Relaxed structures: NaLaO2

In NaLaO2, one Na atom in 7 was replaced by Li, Zn or Hg. All runs used one cell of 28 atoms, in which the atoms and the lattice relaxed.

Li substituting for Na in NaLaO2 (R-3m), 1 in 7, relaxed in PBEsol (VASP):
28
Lattice="1.875 -5.2881 5.5042 -5.4274 1.0325 5.4151 -3.6903 -4.1809 -5.4767" pbc="T T T"
O -3.739 -4.132 -1.591
Na -3.795 -6.361 -0.003
Na -5.384 -3.121 -0.044
Na -1.867 -3.068 -0.034
Li -8.411 -3.613 0.113
O -7.294 -2.228 1.378
O -1.796 -5.221 1.495
O -3.643 -2.092 1.496
O 0.075 -2.004 1.486
O -3.787 -8.399 1.577
O -5.466 -5.286 1.575
La -1.844 -7.39 2.56
La -3.627 -4.213 2.693
La -5.483 -1.058 2.691
La -1.815 -1.03 2.661
La -5.497 -7.357 2.836
La -7.278 -4.202 2.802
La 0.011 -4.222 2.78
O -0.081 -6.382 3.815
O -7.347 -6.266 3.914
O -3.606 -6.3 3.892
O -5.431 -3.136 3.911
O -1.812 -3.126 3.895
O -3.705 -0.028 3.995
Na -5.377 -5.193 5.447
Na -1.792 -5.313 5.453
Na -3.562 -2.16 5.464
O -3.604 -4.241 7.019

Zn substituting for Na in NaLaO2 (R-3m), 1 in 7, spin-polarized, relaxed in PBEsol (VASP) (doubtful: the result may have an error that comes from the set-up or the analysis):
28
Lattice="1.821 -5.2044 5.3666 -5.4845 1.1488 5.4762 -3.6542 -4.3334 -5.524" pbc="T T T"
O -3.682 -4.268 -1.687
Na -3.755 -6.338 -0.086
Na -1.835 -3.303 -0.097
Na -5.264 -3.164 -0.066
O -0.086 -2.158 1.34
O -5.443 -5.262 1.507
O -1.795 -5.205 1.509
O -3.627 -2.085 1.49
O -7.27 -1.878 1.482
O -3.883 -8.32 1.635
La -7.326 -4.11 2.438
La -1.877 -7.371 2.522
La -5.467 -1.014 2.589
La -3.658 -4.197 2.709
La -1.862 -0.98 2.692
La 0.022 -4.163 2.787
La -5.561 -7.315 2.941
O -7.428 -6.013 3.754
O -5.543 -3.149 3.766
O 0.087 -6.387 3.913
O -3.593 -6.281 3.896
O -1.828 -3.093 3.907
O -3.736 -0.079 4.072
Zn -5.609 0.396 5.326
Na -1.811 -5.086 5.442
Na -5.683 -5.022 5.381
Na -3.554 -2.118 5.471
O -3.639 -3.98 7.05

Hg substituting for Na in NaLaO2 (R-3m), 1 in 7, spin-polarized, relaxed in PBEsol (VASP):
{"group": "R-3", "cell": {"a": 9.694, "c": 16.62}, "sites": [["Hg", "3a", 0, 0, 0], ["La", "3b", 0, 0, 0.5], ["La", "18f", 0.0499, 0.8115, 0.162], ["Na", "18f", 0.0396, 0.807, 0.6679], ["O", "6c", 0, 0, 0.2334], ["O", "18f", 0.0506, 0.8119, 0.4283], ["O", "18f", 0.0526, 0.7982, 0.9048]]}
